Relaxed structures: Cd3HgS3Se

In Cd3HgS3Se, one Se atom in 4 was replaced by P, As or Te. All runs used one cell of 32 atoms, in which the atoms and the lattice relaxed.

Cd3HgS3Se (Amm2), relaxed in r2SCAN (our DFT code):
{"group": "Amm2", "cell": {"a": 4.214, "b": 8.421, "c": 11.895}, "sites": [["Cd", "2b", 0.5, 0, 0.9939], ["Cd", "4d", 0, 0.2444, 0.753], ["Hg", "2b", 0.5, 0, 0.5003], ["S", "2a", 0, 0, 0.6262], ["S", "4e", 0.5, 0.2498, 0.874], ["Se", "2a", 0, 0, 0.1255]]}

Cd3HgS3Se (Amm2), relaxed in CAM-B3LYP (our DFT code):
{"group": "Amm2", "cell": {"a": 4.221, "b": 8.441, "c": 11.938}, "sites": [["Cd", "2b", 0.5, 0, 0.9943], ["Cd", "4d", 0, 0.2447, 0.7528], ["Hg", "2b", 0.5, 0, 0.5002], ["S", "2a", 0, 0, 0.626], ["S", "4e", 0.5, 0.2496, 0.8742], ["Se", "2a", 0, 0, 0.1255]]}

Cd3HgS3Se (Amm2), relaxed in optB88-vdW (CP2K):
{"group": "Amm2", "cell": {"a": 4.268, "b": 8.529, "c": 12.05}, "sites": [["Cd", "2b", 0.5, 0, 0.9938], ["Cd", "4d", 0, 0.2446, 0.7531], ["Hg", "2b", 0.5, 0, 0.5002], ["S", "2a", 0, 0, 0.6271], ["S", "4e", 0.5, 0.2491, 0.8736], ["Se", "2a", 0, 0, 0.1255]]}

P substituting for Se in Cd3HgS3Se (Amm2), 1 in 4, relaxed in r2SCAN (our DFT code):
{"group": "Cmm2", "cell": {"a": 8.314, "b": 16.822, "c": 11.974}, "sites": [["Cd", "4c", 0.25, 0.25, 0.5074], ["Cd", "4d", 0.2348, 0, 0.0036], ["Cd", "4e", 0, 0.1223, 0.7541], ["Cd", "4e", 0, 0.1226, 0.2471], ["Cd", "4e", 0, 0.3731, 0.7466], ["Cd", "4e", 0, 0.3786, 0.2472], ["Hg", "4c", 0.25, 0.25, 0.9986], ["Hg", "4d", 0.2491, 0, 0.5018], ["P", "2a", 0, 0, 0.8714], ["S", "2a", 0, 0, 0.3728], ["S", "2b", 0, 0.5, 0.3741], ["S", "4e", 0, 0.2505, 0.8716], ["S", "8f", 0.2486, 0.1252, 0.6257], ["S", "8f", 0.2497, 0.3753, 0.1245], ["Se", "2b", 0, 0.5, 0.8772], ["Se", "4e", 0, 0.2504, 0.3737]]}

P substituting for Se in Cd3HgS3Se (Amm2), 1 in 4, relaxed in PBEsol (our DFT code):
{"group": "Cmm2", "cell": {"a": 8.238, "b": 16.669, "c": 11.862}, "sites": [["Cd", "4c", 0.25, 0.25, 0.5078], ["Cd", "4d", 0.2346, 0, 0.0037], ["Cd", "4e", 0, 0.1224, 0.2469], ["Cd", "4e", 0, 0.1225, 0.7541], ["Cd", "4e", 0, 0.3731, 0.7467], ["Cd", "4e", 0, 0.3788, 0.2471], ["Hg", "4c", 0.25, 0.25, 0.9985], ["Hg", "4d", 0.2492, 0, 0.5017], ["P", "2a", 0, 0, 0.8713], ["S", "2a", 0, 0, 0.373], ["S", "2b", 0, 0.5, 0.3743], ["S", "4e", 0, 0.2505, 0.8718], ["S", "8f", 0.2485, 0.125, 0.6257], ["S", "8f", 0.2497, 0.3752, 0.1243], ["Se", "2b", 0, 0.5, 0.8774], ["Se", "4e", 0, 0.2504, 0.3736]]}

P substituting for Se in Cd3HgS3Se (Amm2), 1 in 4, relaxed in HSE06 (our DFT code):
{"group": "Cmm2", "cell": {"a": 8.326, "b": 16.811, "c": 12.005}, "sites": [["Cd", "4c", 0.25, 0.25, 0.507], ["Cd", "4d", 0.2352, 0, 0.0049], ["Cd", "4e", 0, 0.1225, 0.2476], ["Cd", "4e", 0, 0.1228, 0.7522], ["Cd", "4e", 0, 0.3723, 0.7466], ["Cd", "4e", 0, 0.3785, 0.2471], ["Hg", "4c", 0.25, 0.25, 0.9988], ["Hg", "4d", 0.2497, 0, 0.5012], ["P", "2a", 0, 0, 0.8708], ["S", "2a", 0, 0, 0.3737], ["S", "2b", 0, 0.5, 0.3743], ["S", "4e", 0, 0.25, 0.8728], ["S", "8f", 0.2492, 0.125, 0.6254], ["S", "8f", 0.25, 0.125, 0.1247], ["Se", "2b", 0, 0.5, 0.8767], ["Se", "4e", 0, 0.2505, 0.3739]]}

P substituting for Se in Cd3HgS3Se (Amm2), 1 in 4, relaxed in optB88-vdW (CP2K):
{"group": "Cmm2", "cell": {"a": 8.42, "b": 17.035, "c": 12.136}, "sites": [["Cd", "4c", 0.25, 0.25, 0.5074], ["Cd", "4d", 0.2345, 0, 0.0038], ["Cd", "4e", 0, 0.1224, 0.7542], ["Cd", "4e", 0, 0.1228, 0.2472], ["Cd", "4e", 0, 0.3733, 0.7463], ["Cd", "4e", 0, 0.3787, 0.247], ["Hg", "4c", 0.25, 0.25, 0.9988], ["Hg", "4d", 0.2489, 0, 0.5018], ["P", "2a", 0, 0, 0.8712], ["S", "2a", 0, 0, 0.3718], ["S", "2b", 0, 0.5, 0.3733], ["S", "4e", 0, 0.2507, 0.8709], ["S", "8f", 0.2484, 0.1256, 0.6261], ["S", "8f", 0.2499, 0.3757, 0.125], ["Se", "2b", 0, 0.5, 0.8772], ["Se", "4e", 0, 0.2506, 0.3737]]}

As substituting for Se in Cd3HgS3Se (Amm2), 1 in 4, relaxed in r2SCAN (our DFT code):
{"group": "Cmm2", "cell": {"a": 8.32, "b": 16.859, "c": 12.015}, "sites": [["As", "2a", 0, 0, 0.8707], ["Cd", "4c", 0.25, 0.25, 0.5064], ["Cd", "4d", 0.241, 0, 0.0081], ["Cd", "4e", 0, 0.1223, 0.247], ["Cd", "4e", 0, 0.1261, 0.7503], ["Cd", "4e", 0, 0.3734, 0.7463], ["Cd", "4e", 0, 0.378, 0.249], ["Hg", "4c", 0.25, 0.25, 0.9987], ["Hg", "4d", 0.2488, 0, 0.5014], ["S", "2a", 0, 0, 0.3725], ["S", "2b", 0, 0.5, 0.374], ["S", "4e", 0, 0.2517, 0.872], ["S", "8f", 0.2489, 0.3745, 0.1258], ["S", "8f", 0.2499, 0.1255, 0.6243], ["Se", "2b", 0, 0.5, 0.8768], ["Se", "4e", 0, 0.2497, 0.3737]]}

As substituting for Se in Cd3HgS3Se (Amm2), 1 in 4, relaxed in PBEsol (our DFT code):
{"group": "Cmm2", "cell": {"a": 8.246, "b": 16.712, "c": 11.902}, "sites": [["As", "2a", 0, 0, 0.8701], ["Cd", "4c", 0.25, 0.25, 0.5068], ["Cd", "4d", 0.2407, 0, 0.0083], ["Cd", "4e", 0, 0.1221, 0.2469], ["Cd", "4e", 0, 0.1266, 0.7501], ["Cd", "4e", 0, 0.3734, 0.7464], ["Cd", "4e", 0, 0.3782, 0.2489], ["Hg", "4c", 0.25, 0.25, 0.9987], ["Hg", "4d", 0.2489, 0, 0.5013], ["S", "2a", 0, 0, 0.3727], ["S", "2b", 0, 0.5, 0.3742], ["S", "4e", 0, 0.2517, 0.8722], ["S", "8f", 0.2489, 0.3744, 0.1256], ["S", "8f", 0.2499, 0.1253, 0.6243], ["Se", "2b", 0, 0.5, 0.877], ["Se", "4e", 0, 0.2496, 0.3736]]}

As substituting for Se in Cd3HgS3Se (Amm2), 1 in 4, relaxed in HSE06 (our DFT code):
{"group": "Cmm2", "cell": {"a": 8.327, "b": 16.869, "c": 12.043}, "sites": [["As", "2a", 0, 0, 0.8692], ["Cd", "4c", 0.25, 0.25, 0.5061], ["Cd", "4d", 0.2412, 0, 0.0096], ["Cd", "4e", 0, 0.1223, 0.2478], ["Cd", "4e", 0, 0.1268, 0.7486], ["Cd", "4e", 0, 0.3728, 0.7463], ["Cd", "4e", 0, 0.3779, 0.2489], ["Hg", "4c", 0.25, 0.25, 0.9987], ["Hg", "4d", 0.2495, 0, 0.5009], ["S", "2a", 0, 0, 0.3734], ["S", "2b", 0, 0.5, 0.3741], ["S", "4e", 0, 0.2513, 0.8729], ["S", "8f", 0.2493, 0.3742, 0.1259], ["S", "8f", 0.2495, 0.3747, 0.6239], ["Se", "2b", 0, 0.5, 0.8765], ["Se", "4e", 0, 0.2498, 0.3738]]}

As substituting for Se in Cd3HgS3Se (Amm2), 1 in 4, relaxed in optB88-vdW (CP2K):
{"group": "Cmm2", "cell": {"a": 8.428, "b": 17.08, "c": 12.179}, "sites": [["As", "2a", 0, 0, 0.8698], ["Cd", "4c", 0.25, 0.25, 0.5061], ["Cd", "4d", 0.2407, 0, 0.0085], ["Cd", "4e", 0, 0.1224, 0.247], ["Cd", "4e", 0, 0.1267, 0.75], ["Cd", "4e", 0, 0.3736, 0.7462], ["Cd", "4e", 0, 0.3781, 0.2489], ["Hg", "4c", 0.25, 0.25, 0.9991], ["Hg", "4d", 0.2486, 0, 0.5015], ["S", "2a", 0, 0, 0.3716], ["S", "2b", 0, 0.5, 0.3733], ["S", "4e", 0, 0.2519, 0.8713], ["S", "8f", 0.249, 0.3749, 0.1264], ["S", "8f", 0.2499, 0.126, 0.6247], ["Se", "2b", 0, 0.5, 0.8769], ["Se", "4e", 0, 0.2498, 0.3735]]}

Te substituting for Se in Cd3HgS3Se (Amm2), 1 in 4, relaxed in r2SCAN (our DFT code):
{"group": "Cmm2", "cell": {"a": 8.467, "b": 16.921, "c": 11.942}, "sites": [["Cd", "4c", 0.25, 0.25, 0.5036], ["Cd", "4d", 0.24, 0.5, 0.0139], ["Cd", "4e", 0, 0.1215, 0.2456], ["Cd", "4e", 0, 0.1343, 0.7402], ["Cd", "4e", 0, 0.3736, 0.7465], ["Cd", "4e", 0, 0.3768, 0.2509], ["Hg", "4c", 0.25, 0.25, 0.9992], ["Hg", "4d", 0.2487, 0, 0.4996], ["S", "2a", 0, 0, 0.3733], ["S", "2b", 0, 0.5, 0.3748], ["S", "4e", 0, 0.2523, 0.8739], ["S", "8f", 0.2475, 0.3737, 0.1286], ["S", "8f", 0.2477, 0.374, 0.6234], ["Se", "2b", 0, 0.5, 0.8749], ["Se", "4e", 0, 0.2481, 0.3742], ["Te", "2a", 0, 0, 0.8738]]}

Te substituting for Se in Cd3HgS3Se (Amm2), 1 in 4, relaxed in PBEsol (our DFT code):
{"group": "Cmm2", "cell": {"a": 8.389, "b": 16.767, "c": 11.836}, "sites": [["Cd", "4c", 0.25, 0.25, 0.5039], ["Cd", "4d", 0.2401, 0.5, 0.014], ["Cd", "4e", 0, 0.1212, 0.2456], ["Cd", "4e", 0, 0.1344, 0.7402], ["Cd", "4e", 0, 0.3732, 0.7465], ["Cd", "4e", 0, 0.377, 0.2507], ["Hg", "4c", 0.25, 0.25, 0.9992], ["Hg", "4d", 0.2488, 0, 0.4995], ["S", "2a", 0, 0, 0.3736], ["S", "2b", 0, 0.5, 0.375], ["S", "4e", 0, 0.2522, 0.8742], ["S", "8f", 0.2476, 0.3736, 0.1284], ["S", "8f", 0.2477, 0.3742, 0.6234], ["Se", "2b", 0, 0.5, 0.8747], ["Se", "4e", 0, 0.2482, 0.374], ["Te", "2a", 0, 0, 0.8737]]}

Te substituting for Se in Cd3HgS3Se (Amm2), 1 in 4, relaxed in HSE06 (our DFT code):
{"group": "Cmm2", "cell": {"a": 8.468, "b": 16.932, "c": 11.961}, "sites": [["Cd", "4c", 0.25, 0.25, 0.5037], ["Cd", "4d", 0.2403, 0.5, 0.0135], ["Cd", "4e", 0, 0.1215, 0.246], ["Cd", "4e", 0, 0.1341, 0.7404], ["Cd", "4e", 0, 0.3733, 0.7467], ["Cd", "4e", 0, 0.3769, 0.2505], ["Hg", "4c", 0.25, 0.25, 0.9993], ["Hg", "4d", 0.2491, 0, 0.4995], ["S", "2a", 0, 0, 0.374], ["S", "2b", 0, 0.5, 0.3751], ["S", "4e", 0, 0.2522, 0.8745], ["S", "8f", 0.2478, 0.3743, 0.6232], ["S", "8f", 0.2478, 0.3736, 0.1282], ["Se", "2b", 0, 0.5, 0.8748], ["Se", "4e", 0, 0.2484, 0.3742], ["Te", "2a", 0, 0, 0.8738]]}

Te substituting for Se in Cd3HgS3Se (Amm2), 1 in 4, relaxed in CAM-B3LYP (our DFT code):
{"group": "Cmm2", "cell": {"a": 8.479, "b": 16.959, "c": 11.988}, "sites": [["Cd", "4c", 0.25, 0.25, 0.5033], ["Cd", "4d", 0.2406, 0.5, 0.0128], ["Cd", "4e", 0, 0.1218, 0.2464], ["Cd", "4e", 0, 0.1337, 0.7409], ["Cd", "4e", 0, 0.3735, 0.7468], ["Cd", "4e", 0, 0.3767, 0.2505], ["Hg", "4c", 0.25, 0.25, 0.9996], ["Hg", "4d", 0.2492, 0, 0.4996], ["S", "2a", 0, 0, 0.3737], ["S", "2b", 0, 0.5, 0.3747], ["S", "4e", 0, 0.2522, 0.8741], ["S", "8f", 0.2479, 0.374, 0.6233], ["S", "8f", 0.2479, 0.374, 0.1283], ["Se", "2b", 0, 0.5, 0.8748], ["Se", "4e", 0, 0.2485, 0.3743], ["Te", "2a", 0, 0, 0.8739]]}

Te substituting for Se in Cd3HgS3Se (Amm2), 1 in 4, relaxed in optB88-vdW (CP2K):
{"group": "Cmm2", "cell": {"a": 8.576, "b": 17.136, "c": 12.096}, "sites": [["Cd", "4c", 0.25, 0.25, 0.5034], ["Cd", "4d", 0.2404, 0.5, 0.0132], ["Cd", "4e", 0, 0.1214, 0.2453], ["Cd", "4e", 0, 0.1342, 0.7401], ["Cd", "4e", 0, 0.3733, 0.7467], ["Cd", "4e", 0, 0.3768, 0.2512], ["Hg", "4c", 0.25, 0.25, 0.9998], ["Hg", "4d", 0.2486, 0, 0.4999], ["S", "2a", 0, 0, 0.3724], ["S", "2b", 0, 0.5, 0.3742], ["S", "4e", 0, 0.2522, 0.8733], ["S", "8f", 0.2473, 0.3743, 0.129], ["S", "8f", 0.2476, 0.3736, 0.6239], ["Se", "2b", 0, 0.5, 0.8745], ["Se", "4e", 0, 0.248, 0.374], ["Te", "2a", 0, 0, 0.8734]]}
